Relaxed structures: SiC

The crystal structure of SiC was changed from R3m to P63mc, zinc blende or wurtzite. The composition was held, and the atoms and the lattice relaxed within each structure's symmetry.

SiC (R3m), unstable to distortion according to a learned potential, relaxed in PBEsol (Quantum ESPRESSO):
{"group": "R3m", "cell": {"a": 2.93, "c": 42.62}, "sites": [["C", "3a", 0, 0, 0.0663], ["C", "3a", 0, 0, 0.2351], ["C", "3a", 0, 0, 0.4106], ["C", "3a", 0, 0, 0.8046], ["C", "3a", 0, 0, 0.8415], ["Si", "3a", 0, 0, 0.0199], ["Si", "3a", 0, 0, 0.1915], ["Si", "3a", 0, 0, 0.455], ["Si", "3a", 0, 0, 0.5847], ["Si", "3a", 0, 0, 0.6407]]}
